Relaxed structures: CdGa2Te4

In CdGa2Te4, every Cd atom was replaced by Zn or Hg. Each began in the structure of CdGa2Te4, and the atoms and the lattice relaxed within its symmetry.

ZnGa2Te4 (I-4), held on the lattice of CdGa2Te4, relaxed in PBE (VASP):
{"group": "I-4", "cell": {"a": 6.265, "c": 12.007}, "sites": [["Ga", "2b", 0, 0, 0.5], ["Ga", "2d", 0, 0.5, 0.75], ["Te", "8g", 0.2398, 0.7439, 0.3684], ["Zn", "2a", 0, 0, 0]]}
